Relaxed structures: AlBP2

A uniaxial stress strained AlBP2 along [110]. Positive strain is tensile. Indices refer to the conventional cell of the ordered crystal (P-4m2). The atoms and the rest of the lattice relaxed, so that the only stress is the imposed one.

AlBP2 (P-4m2), relaxed in PBEsol+D3(BJ) (GPAW):
{"group": "P-4m2", "cell": {"a": 3.443, "c": 5.193}, "sites": [["Al", "1a", 0, 0, 0], ["B", "1c", 0.5, 0.5, 0.5], ["P", "2g", 0, 0.5, 0.2938]]}

AlBP2 (P-4m2), relaxed in r2SCAN+D3(BJ) (VASP):
{"group": "P-4m2", "cell": {"a": 3.47, "c": 5.195}, "sites": [["Al", "1a", 0, 0, 0], ["B", "1c", 0.5, 0.5, 0.5], ["P", "2g", 0, 0.5, 0.291]]}

AlBP2 (P-4m2), -0.5% uniaxial strain along [110], relaxed in r2SCAN (VASP):
{"group": "C222", "cell": {"a": 4.906, "b": 4.94, "c": 5.216}, "sites": [["Al", "2a", 0, 0, 0], ["B", "2c", 0, 0.5, 0.5], ["P", "4k", 0.25, 0.25, 0.2909]]}

AlBP2 (P-4m2), -0.5% uniaxial strain along [110], relaxed in PBEsol (Quantum ESPRESSO):
{"group": "C222", "cell": {"a": 4.88, "b": 4.915, "c": 5.219}, "sites": [["Al", "2a", 0, 0, 0], ["B", "2c", 0, 0.5, 0.5], ["P", "4k", 0.25, 0.25, 0.2933]]}

AlBP2 (P-4m2), -0.5% uniaxial strain along [110], relaxed in PBEsol+D3(BJ) (GPAW):
{"group": "C222", "cell": {"a": 4.845, "b": 4.88, "c": 5.198}, "sites": [["Al", "2a", 0, 0, 0], ["B", "2c", 0, 0.5, 0.5], ["P", "4k", 0.25, 0.25, 0.2939]]}

AlBP2 (P-4m2), -0.5% uniaxial strain along [110], relaxed in r2SCAN+D3(BJ) (VASP):
{"group": "C222", "cell": {"a": 4.883, "b": 4.917, "c": 5.2}, "sites": [["Al", "2a", 0, 0, 0], ["B", "2c", 0, 0.5, 0.5], ["P", "4k", 0.25, 0.25, 0.2911]]}

AlBP2 (P-4m2), -1% uniaxial strain along [110], relaxed in r2SCAN (VASP):
{"group": "C222", "cell": {"a": 4.882, "b": 4.949, "c": 5.221}, "sites": [["Al", "2a", 0, 0, 0], ["B", "2c", 0, 0.5, 0.5], ["P", "4k", 0.25, 0.25, 0.291]]}

AlBP2 (P-4m2), -1% uniaxial strain along [110], relaxed in PBEsol (Quantum ESPRESSO):
{"group": "C222", "cell": {"a": 4.856, "b": 4.925, "c": 5.224}, "sites": [["Al", "2a", 0, 0, 0], ["B", "2c", 0, 0.5, 0.5], ["P", "4k", 0.25, 0.25, 0.2934]]}

AlBP2 (P-4m2), -1% uniaxial strain along [110], relaxed in PBEsol+D3(BJ) (GPAW):
{"group": "C222", "cell": {"a": 4.82, "b": 4.89, "c": 5.202}, "sites": [["Al", "2a", 0, 0, 0], ["B", "2c", 0, 0.5, 0.5], ["P", "4k", 0.25, 0.25, 0.294]]}

AlBP2 (P-4m2), -1% uniaxial strain along [110], relaxed in r2SCAN+D3(BJ) (VASP):
{"group": "C222", "cell": {"a": 4.859, "b": 4.926, "c": 5.205}, "sites": [["Al", "2a", 0, 0, 0], ["B", "2c", 0, 0.5, 0.5], ["P", "4k", 0.25, 0.25, 0.2912]]}

AlBP2 (P-4m2), -1.5% uniaxial strain along [110], relaxed in r2SCAN (VASP):
{"group": "C222", "cell": {"a": 4.857, "b": 4.958, "c": 5.226}, "sites": [["Al", "2a", 0, 0, 0], ["B", "2c", 0, 0.5, 0.5], ["P", "4k", 0.25, 0.25, 0.2911]]}

AlBP2 (P-4m2), -1.5% uniaxial strain along [110], relaxed in PBEsol (Quantum ESPRESSO):
{"group": "C222", "cell": {"a": 4.831, "b": 4.935, "c": 5.229}, "sites": [["Al", "2a", 0, 0, 0], ["B", "2c", 0, 0.5, 0.5], ["P", "4k", 0.25, 0.25, 0.2935]]}

AlBP2 (P-4m2), -1.5% uniaxial strain along [110], relaxed in PBEsol+D3(BJ) (GPAW):
{"group": "C222", "cell": {"a": 4.796, "b": 4.901, "c": 5.208}, "sites": [["Al", "2a", 0, 0, 0], ["B", "2c", 0, 0.5, 0.5], ["P", "4k", 0.25, 0.25, 0.2941]]}

AlBP2 (P-4m2), -1.5% uniaxial strain along [110], relaxed in r2SCAN+D3(BJ) (VASP):
{"group": "C222", "cell": {"a": 4.834, "b": 4.935, "c": 5.21}, "sites": [["Al", "2a", 0, 0, 0], ["B", "2c", 0, 0.5, 0.5], ["P", "4k", 0.25, 0.25, 0.2913]]}

AlBP2 (P-4m2), -1.5% uniaxial strain along [110], other dimensions held, relaxed in r2SCAN (VASP):
{"group": "C222", "cell": {"a": 4.857, "b": 4.931, "c": 5.211}, "sites": [["Al", "2a", 0, 0, 0], ["B", "2c", 0, 0.5, 0.5], ["P", "4k", 0.25, 0.25, 0.2912]]}

AlBP2 (P-4m2), -1.5% uniaxial strain along [110], other dimensions held, relaxed in PBEsol (Quantum ESPRESSO):
{"group": "C222", "cell": {"a": 4.831, "b": 4.905, "c": 5.214}, "sites": [["Al", "2a", 0, 0, 0], ["B", "2c", 0, 0.5, 0.5], ["P", "4k", 0.25, 0.25, 0.2936]]}

AlBP2 (P-4m2), -1.5% uniaxial strain along [110], other dimensions held, relaxed in PBEsol+D3(BJ) (GPAW):
{"group": "C222", "cell": {"a": 4.796, "b": 4.869, "c": 5.193}, "sites": [["Al", "2a", 0, 0, 0], ["B", "2c", 0, 0.5, 0.5], ["P", "4k", 0.25, 0.25, 0.2942]]}

AlBP2 (P-4m2), -1.5% uniaxial strain along [110], other dimensions held, relaxed in r2SCAN+D3(BJ) (VASP):
{"group": "C222", "cell": {"a": 4.834, "b": 4.908, "c": 5.195}, "sites": [["Al", "2a", 0, 0, 0], ["B", "2c", 0, 0.5, 0.5], ["P", "4k", 0.25, 0.25, 0.2915]]}
